Orthorhombic Sr4BiAs from first principles

This crystal was modelled from Sr2Sb (I4/mmm) by replacing 50% of the Sb by As in an ordered pattern, then replacing Sb by Bi.

Our DFT code relaxed the cell in r2SCAN, with our DFT code's soft PAW datasets, plane waves to 500 eV, Gaussian smearing of 0.02 eV. A copy was also relaxed with PBEsol (our DFT code), the machine-learned potential PET-OMAD-S and OFR2 (VASP).

Computing times, on virtual CPUs of a shared AMD EPYC server
Method | k-points | One run
r2SCAN (our DFT code) | 4×4×4 | 94 s on 1 CPU
r2SCAN (VASP) | 4×4×4 | not given
PBEsol (our DFT code) | 4×4×4 | 57 s on 1 CPU
r2SCAN+SOC (our DFT code) | 4×4×4 | 70 s on 4 CPUs
OFR2 (VASP) | 4×4×4 | not given
PBEsol0 (our DFT code) | 3×3×3 | 85 s on 2 CPUs
HSE06 (our DFT code) | 3×3×3 | 96 s on 2 CPUs
PET-OMAD-S | n/a | under 1 s on 1 CPU
One run is the wall time to compute the 12-atom cell from scratch, at fixed geometry with those k-points, plus any analysis of its bands, orbitals and charges, which differs between methods. Semilocal runs correct the energies, forces and stresses of PBEsol0 (our DFT code) and HSE06 (our DFT code) for a coarse k-mesh, and a single run's time leaves them out.

OFR2 is an orbital-free form of r2SCAN, made for metals, which takes the density's Laplacian in place of the kinetic energy density.

The crystal is orthorhombic (Cmcm). Its primitive cell in fractional coordinates:
a, b, c = 7.091, 7.058, 9.412 Å; α, β, γ = 112.02°, 90°, 90°
Sr 0.75 0.25 0
Sr 0.25 0.75 0
Sr 0.25 0.25 0
Sr 0.75 0.75 0
Sr 0 0.1854 0.3709
Sr 0.5 0.6731 0.3463
Sr 0.5 0.3146 0.6291
Sr 0 0.8269 0.6537
As 0 0.3695 0.739
As 0.5 0.1305 0.261
Bi 0.5 0.8615 0.723
Bi 0 0.6385 0.277

Formation energy (eV/atom): r2SCAN gives −0.974, PBEsol gives −0.818, PET-OMAD-S gives −0.820, OFR2 gives −0.883
Volume per atom (Å³): r2SCAN gives 36.39, PBEsol gives 34.80, PET-OMAD-S gives 34.80, OFR2 gives 35.08
Bulk modulus (GPa): PBEsol gives 30, PET-OMAD-S gives 28
Shear modulus (GPa): PBEsol gives 20, PET-OMAD-S gives 20
Debye temperature from elasticity (K): PBEsol gives 201, PET-OMAD-S gives 202
Highest TO phonon at Γ (cm⁻¹): r2SCAN gives 161, PBEsol gives 158, PET-OMAD-S gives 154

It has no band gap in r2SCAN.

At 0 K, r2SCAN finds it unstable, with imaginary vibration at the zone centre (down to 30i cm⁻¹).